Relaxed structures: ThCl4

Films of ThCl4 were cut with (001), (110) or (101) faces. Each has the bulk's composition, and bare surfaces. The in-plane lattice was held at the bulk's, and all atoms relaxed.

ThCl4 (I41/a), relaxed in HSE06:
{"group": "I4_1/a", "origin": 2, "cell": {"a": 6.563, "c": 12.882}, "sites": [["Cl", "16f", 0.166, 0.0386, 0.799], ["Th", "4b", 0, 0.25, 0.625]]}

ThCl4 (I41/a), relaxed in PBEsol:
{"group": "I4_1/a", "origin": 2, "cell": {"a": 6.439, "c": 12.768}, "sites": [["Cl", "16f", 0.1641, 0.0329, 0.7985], ["Th", "4b", 0, 0.25, 0.625]]}

ThCl4 (I41/a), relaxed in r2SCAN:
{"group": "I4_1/a", "origin": 2, "cell": {"a": 6.492, "c": 12.973}, "sites": [["Cl", "16f", 0.1647, 0.0329, 0.7986], ["Th", "4b", 0, 0.25, 0.625]]}

ThCl4 (I41/a), relaxed in r2SCAN+SOC:
{"group": "I4_1/a", "origin": 2, "cell": {"a": 6.491, "c": 12.969}, "sites": [["Cl", "16f", 0.1646, 0.033, 0.7987], ["Th", "4b", 0, 0.25, 0.625]]}

The (001) surface of ThCl4 (I41/a), 12.8 Å film, relaxed in HSE06:
20
Lattice="6.5648 0 0 0 6.5648 0 0 0 24.5303" pbc="T T F"
Cl 1.037 1.638 5.927
Cl 5.528 4.927 5.927
Th 0 3.282 7.563
Cl 4.34 1.884 8.352
Cl 2.225 4.681 8.352
Cl 1.154 1.817 9.711
Cl 5.411 4.748 9.711
Th 3.282 3.282 10.648
Cl 4.663 1.097 11.61
Cl 1.902 5.468 11.61
Cl 1.902 2.185 12.921
Cl 4.663 4.38 12.921
Th 3.282 0 13.882
Cl 5.411 1.466 14.82
Cl 1.154 5.099 14.82
Cl 2.225 1.398 16.179
Cl 4.34 5.166 16.179
Th 0 0 16.967
Cl 5.528 1.645 18.604
Cl 1.037 4.92 18.604

The (001) surface of ThCl4 (I41/a), 12.8 Å film, relaxed in PBEsol:
20
Lattice="6.4392 0 0 0 6.4392 0 0 0 24.5303" pbc="T T F"
Cl 1.065 1.586 5.986
Cl 5.374 4.853 5.986
Th 0 3.22 7.609
Cl 4.241 1.815 8.398
Cl 2.198 4.624 8.398
Cl 1.111 1.746 9.729
Cl 5.328 4.693 9.729
Th 3.22 3.22 10.664
Cl 4.608 1.06 11.626
Cl 1.831 5.379 11.626
Cl 1.831 2.159 12.905
Cl 4.608 4.28 12.905
Th 3.22 0 13.867
Cl 5.328 1.473 14.801
Cl 1.111 4.966 14.801
Cl 2.198 1.405 16.132
Cl 4.241 5.035 16.132
Th 0 0 16.921
Cl 5.374 1.634 18.544
Cl 1.065 4.806 18.544

The (001) surface of ThCl4 (I41/a), 12.8 Å film, relaxed in r2SCAN:
20
Lattice="6.4921 0 0 0 6.4921 0 0 0 24.5303" pbc="T T F"
Cl 1.083 1.598 5.91
Cl 5.409 4.894 5.91
Th 0 3.246 7.532
Cl 4.279 1.823 8.331
Cl 2.213 4.669 8.331
Cl 1.12 1.767 9.691
Cl 5.372 4.726 9.691
Th 3.246 3.246 10.635
Cl 4.648 1.077 11.614
Cl 1.845 5.415 11.614
Cl 1.845 2.169 12.916
Cl 4.648 4.323 12.916
Th 3.246 0 13.895
Cl 5.372 1.479 14.839
Cl 1.12 5.013 14.839
Cl 2.213 1.423 16.2
Cl 4.279 5.069 16.2
Th 0 0 16.999
Cl 5.409 1.648 18.62
Cl 1.083 4.844 18.62

The (001) surface of ThCl4 (I41/a), 12.8 Å film, relaxed in r2SCAN+SOC:
20
Lattice="6.4914 0 0 0 6.4914 0 0 0 24.5303" pbc="T T F"
Cl 1.083 1.596 5.915
Cl 5.408 4.896 5.915
Th 0 3.246 7.533
Cl 4.279 1.823 8.331
Cl 2.212 4.668 8.331
Cl 1.12 1.768 9.693
Cl 5.372 4.724 9.693
Th 3.246 3.246 10.636
Cl 4.646 1.077 11.613
Cl 1.845 5.415 11.613
Cl 1.845 2.169 12.917
Cl 4.646 4.323 12.917
Th 3.246 0 13.895
Cl 5.372 1.478 14.837
Cl 1.12 5.014 14.837
Cl 2.212 1.422 16.199
Cl 4.279 5.069 16.199
Th 0 0 16.997
Cl 5.408 1.65 18.615
Cl 1.083 4.841 18.615

The (110) surface of ThCl4 (I41/a), 9.1 Å film, relaxed in HSE06:
20
Lattice="7.9384 0.0398 0 -2.5475 7.5187 0 0 0 20.9114" pbc="T T F"
Cl 1.902 4.042 4.976
Cl 3.286 1.232 6.81
Cl 5.575 4.085 6.81
Th 3.064 4.001 7.231
Cl 3.364 6.751 7.443
Cl 0.772 5.015 8.547
Cl -1.442 7.519 9.091
Th 3.953 0.101 9.279
Cl 3.196 2.769 9.725
Cl 6.228 1.555 10.011
Cl 3.132 6.023 10.9
Cl 6.164 4.809 11.186
Th 5.407 7.478 11.632
Cl 2.864 0.019 11.82
Cl 0.65 2.524 12.365
Cl 5.996 0.827 13.468
Th 6.296 3.577 13.68
Cl 3.785 3.494 14.101
Cl -1.864 6.306 14.101
Cl -0.48 3.497 15.935

The (110) surface of ThCl4 (I41/a), 9.1 Å film, relaxed in PBEsol:
20
Lattice="7.8413 0 0 -2.5534 7.4139 0 0 0 20.9114" pbc="T T F"
Cl 1.922 4.025 5.048
Cl 3.233 1.239 6.852
Cl 5.537 4.044 6.979
Th 3.02 3.968 7.327
Cl 3.29 6.704 7.458
Cl 0.709 4.926 8.576
Cl 1.079 0 9.085
Th 3.899 0.099 9.295
Cl 3.142 2.727 9.795
Cl 6.157 1.532 10.052
Cl 3.051 5.882 10.86
Cl 6.066 4.687 11.117
Th 5.309 7.315 11.616
Cl 2.841 0 11.827
Cl 0.658 2.488 12.336
Cl 5.918 0.71 13.454
Th 6.188 3.446 13.584
Cl 3.671 3.369 13.933
Cl -1.866 6.175 14.06
Cl -0.555 3.389 15.864

The (110) surface of ThCl4 (I41/a), 9.1 Å film, relaxed in r2SCAN:
20
Lattice="7.9466 -0.0292 0 -2.6154 7.5039 0 0 0 20.9114" pbc="T T F"
Cl 1.933 4.063 5.001
Cl 3.274 1.23 6.817
Cl 5.579 4.071 6.962
Th 3.043 3.994 7.293
Cl 3.304 6.757 7.431
Cl 0.705 4.966 8.564
Cl -1.524 7.499 9.077
Th 3.951 0.081 9.282
Cl 3.184 2.738 9.782
Cl 6.232 1.523 10.043
Cl 3.073 5.937 10.868
Cl 6.121 4.722 11.129
Th 5.353 7.379 11.629
Cl 2.882 -0.009 11.834
Cl 0.653 2.523 12.347
Cl 6 0.703 13.48
Th 6.262 3.466 13.619
Cl 3.726 3.389 13.949
Cl -1.916 6.259 14.095
Cl -0.575 3.427 15.91

The (110) surface of ThCl4 (I41/a), 9.1 Å film, relaxed in r2SCAN+SOC:
20
Lattice="7.9449 -0.0285 0 -2.6142 7.5025 0 0 0 20.9114" pbc="T T F"
Cl 1.922 4.052 5.006
Cl 3.276 1.225 6.817
Cl 5.576 4.066 6.966
Th 3.04 3.988 7.292
Cl 3.304 6.749 7.433
Cl 0.707 4.962 8.567
Cl -1.522 7.495 9.077
Th 3.951 0.078 9.283
Cl 3.182 2.736 9.78
Cl 6.231 1.523 10.039
Cl 3.073 5.937 10.873
Cl 6.121 4.724 11.131
Th 5.352 7.381 11.629
Cl 2.881 -0.007 11.834
Cl 0.651 2.526 12.344
Cl 5.999 0.71 13.478
Th 6.263 3.471 13.619
Cl 3.727 3.394 13.945
Cl -1.917 6.263 14.094
Cl -0.563 3.436 15.906

The (101) surface of ThCl4 (I41/a), 11.5 Å film, relaxed in HSE06:
20
Lattice="7.9386 -0.0251 0 -2.6955 5.9859 0 0 0 24.0684" pbc="T T F"
Cl 3.162 0.992 6.015
Cl 0.624 2.661 7.678
Cl -1.774 5.041 8.058
Cl 5.643 0.934 8.361
Th 2.765 1.113 8.518
Cl 3.88 3.323 9.736
Th -1.206 2.983 9.854
Cl 0.734 5.021 10.206
Cl 0.998 1.564 10.733
Cl 5.808 1.119 11.827
Cl -1.765 4.301 12.241
Cl 3.046 3.857 13.336
Cl 3.31 0.4 13.862
Th 5.25 2.438 14.215
Cl 0.164 2.098 14.332
Th 1.279 4.308 15.55
Cl -1.599 4.487 15.707
Cl 5.818 0.38 16.011
Cl 3.42 2.76 16.39
Cl 0.882 4.428 18.054

The (101) surface of ThCl4 (I41/a), 11.5 Å film, relaxed in PBEsol:
20
Lattice="7.8413 0 0 -2.6439 5.8714 0 0 0 24.0684" pbc="T T F"
Cl 3.143 0.979 6.08
Cl 0.636 2.641 7.732
Cl -1.733 4.977 8.11
Cl 5.601 0.92 8.403
Th 2.762 1.115 8.582
Cl 3.851 3.326 9.78
Th -1.168 2.937 9.893
Cl 0.769 4.935 10.278
Cl 1.031 1.548 10.788
Cl 5.761 1.085 11.815
Cl -1.75 4.252 12.254
Cl 2.98 3.789 13.28
Cl 3.242 0.402 13.79
Th 5.179 2.401 14.175
Cl 0.16 2.011 14.288
Th 1.249 4.223 15.487
Cl -1.59 4.417 15.665
Cl 5.744 0.36 15.959
Cl 3.375 2.696 16.336
Cl 0.868 4.358 17.989

The (101) surface of ThCl4 (I41/a), 11.5 Å film, relaxed in r2SCAN:
20
Lattice="7.9466 0.0184 0 -2.6656 5.9196 0 0 0 24.0684" pbc="T T F"
Cl 3.219 0.963 6.026
Cl 0.685 2.684 7.689
Cl -1.733 5.025 8.081
Cl 5.709 0.949 8.369
Th 2.821 1.13 8.538
Cl 3.918 3.357 9.751
Th -1.162 2.962 9.873
Cl 0.798 4.99 10.263
Cl 1.054 1.566 10.773
Cl 5.846 1.11 11.818
Cl -1.768 4.286 12.25
Cl 3.024 3.83 13.296
Cl 3.279 0.406 13.805
Th 5.239 2.434 14.195
Cl 0.16 2.039 14.317
Th 1.256 4.266 15.53
Cl -1.632 4.447 15.699
Cl 5.811 0.371 15.987
Cl 3.393 2.712 16.379
Cl 0.858 4.433 18.042

The (101) surface of ThCl4 (I41/a), 11.5 Å film, relaxed in r2SCAN+SOC:
20
Lattice="7.9452 0.0182 0 -2.6653 5.919 0 0 0 24.0684" pbc="T T F"
Cl 3.218 0.957 6.028
Cl 0.686 2.681 7.691
Cl -1.734 5.021 8.085
Cl 5.709 0.947 8.37
Th 2.822 1.127 8.539
Cl 3.916 3.351 9.753
Th -1.161 2.959 9.874
Cl 0.799 4.988 10.263
Cl 1.054 1.564 10.773
Cl 5.844 1.11 11.82
Cl -1.768 4.286 12.248
Cl 3.023 3.831 13.296
Cl 3.277 0.407 13.806
Th 5.238 2.436 14.194
Cl 0.16 2.044 14.315
Th 1.255 4.268 15.529
Cl -1.632 4.448 15.698
Cl 5.811 0.374 15.984
Cl 3.391 2.714 16.378
Cl 0.858 4.438 18.041
